Relaxed structures: TaW2MoS8

The amount of Nb in TaW2MoS8 was varied, by putting it in place of one W atom (site 1 of 2) in cells of 48 and 24 atoms. In each cell the atoms and the lattice relaxed.

TaW2MoS8 (Pmm2), relaxed in r2SCAN+D3(BJ):
{"group": "Pmm2", "cell": {"a": 3.21, "b": 12.261, "c": 5.566}, "sites": [["Mo", "1c", 0.5, 0, 0.8321], ["S", "2g", 0, 0.1258, 0.6659], ["S", "2g", 0, 0.3741, 0.3294], ["S", "2h", 0.5, 0.1256, 0.1673], ["S", "2h", 0.5, 0.3716, 0.8368], ["Ta", "1b", 0, 0.5, 0.6708], ["W", "1a", 0, 0, 0.3345], ["W", "1d", 0.5, 0.5, 0.1638]]}

Nb substituting for W (site 1 of 2) in TaW2MoS8 (Pmm2), 12.5% Nb, relaxed in r2SCAN+D3(BJ):
{"group": "Amm2", "cell": {"a": 12.209, "b": 12.899, "c": 11.174}, "sites": [["Mo", "4d", 0, 0.1244, 0.5818], ["Mo", "4d", 0, 0.1268, 0.0847], ["Nb", "2a", 0, 0, 0.8328], ["S", "4c", 0.1253, 0, 0.1658], ["S", "4c", 0.1268, 0, 0.6628], ["S", "4c", 0.3739, 0, 0.8358], ["S", "4c", 0.3739, 0, 0.3358], ["S", "8f", 0.1253, 0.2486, 0.6675], ["S", "8f", 0.1256, 0.1243, 0.4148], ["S", "8f", 0.1265, 0.1282, 0.9185], ["S", "8f", 0.3714, 0.125, 0.0819], ["S", "8f", 0.3715, 0.125, 0.5819], ["S", "8f", 0.3739, 0.25, 0.8358], ["Ta", "2b", 0.5, 0, 0.1649], ["Ta", "2b", 0.5, 0, 0.6649], ["Ta", "4e", 0.5, 0.25, 0.1649], ["W", "2a", 0, 0, 0.3312], ["W", "4d", 0, 0.2493, 0.3333], ["W", "4e", 0.5, 0.125, 0.9185], ["W", "4e", 0.5, 0.125, 0.4185]]}

Nb substituting for W (site 1 of 2) in TaW2MoS8 (Pmm2), 12.5% Nb, relaxed in PBE+D3(BJ):
{"group": "Amm2", "cell": {"a": 11.962, "b": 12.819, "c": 11.108}, "sites": [["Mo", "4d", 0, 0.1244, 0.5821], ["Mo", "4d", 0, 0.1267, 0.0847], ["Nb", "2a", 0, 0, 0.833], ["S", "4c", 0.1289, 0, 0.1657], ["S", "4c", 0.1304, 0, 0.6631], ["S", "4c", 0.3696, 0, 0.8357], ["S", "4c", 0.3697, 0, 0.3356], ["S", "8f", 0.129, 0.2487, 0.6674], ["S", "8f", 0.1293, 0.1244, 0.4154], ["S", "8f", 0.1302, 0.1279, 0.9187], ["S", "8f", 0.3675, 0.1251, 0.0816], ["S", "8f", 0.3675, 0.125, 0.5817], ["S", "8f", 0.3697, 0.25, 0.8357], ["Ta", "2b", 0.5, 0, 0.1652], ["Ta", "2b", 0.5, 0, 0.6654], ["Ta", "4e", 0.5, 0.25, 0.6654], ["W", "2a", 0, 0, 0.3316], ["W", "4d", 0, 0.2494, 0.3334], ["W", "4e", 0.5, 0.125, 0.9179], ["W", "4e", 0.5, 0.125, 0.4179]]}

Nb substituting for W (site 1 of 2) in TaW2MoS8 (Pmm2), 25% Nb, relaxed in r2SCAN+D3(BJ):
{"group": "Amm2", "cell": {"a": 12.194, "b": 6.473, "c": 11.216}, "sites": [["Mo", "4d", 0, 0.2484, 0.4173], ["Nb", "2a", 0, 0, 0.1677], ["S", "4c", 0.1244, 0, 0.8334], ["S", "4c", 0.1265, 0, 0.3364], ["S", "4c", 0.374, 0, 0.164], ["S", "4c", 0.374, 0, 0.664], ["S", "8f", 0.1263, 0.2455, 0.5829], ["S", "8f", 0.3715, 0.25, 0.9179], ["Ta", "2b", 0.5, 0, 0.3349], ["Ta", "2b", 0.5, 0, 0.835], ["W", "2a", 0, 0, 0.6667], ["W", "4e", 0.5, 0.2499, 0.0813]]}

Nb substituting for W (site 1 of 2) in TaW2MoS8 (Pmm2), 25% Nb, relaxed in PBE+D3(BJ):
{"group": "Amm2", "cell": {"a": 11.95, "b": 6.428, "c": 11.144}, "sites": [["Mo", "4d", 0, 0.2484, 0.417], ["Nb", "2a", 0, 0, 0.1674], ["S", "4c", 0.1281, 0, 0.8334], ["S", "4c", 0.1303, 0, 0.3361], ["S", "4c", 0.3697, 0, 0.1643], ["S", "4c", 0.3697, 0, 0.6643], ["S", "8f", 0.1302, 0.2459, 0.5824], ["S", "8f", 0.3676, 0.25, 0.4184], ["Ta", "2b", 0.5, 0, 0.3344], ["Ta", "2b", 0.5, 0, 0.8346], ["W", "2a", 0, 0, 0.6663], ["W", "4e", 0.5, 0.2499, 0.0822]]}
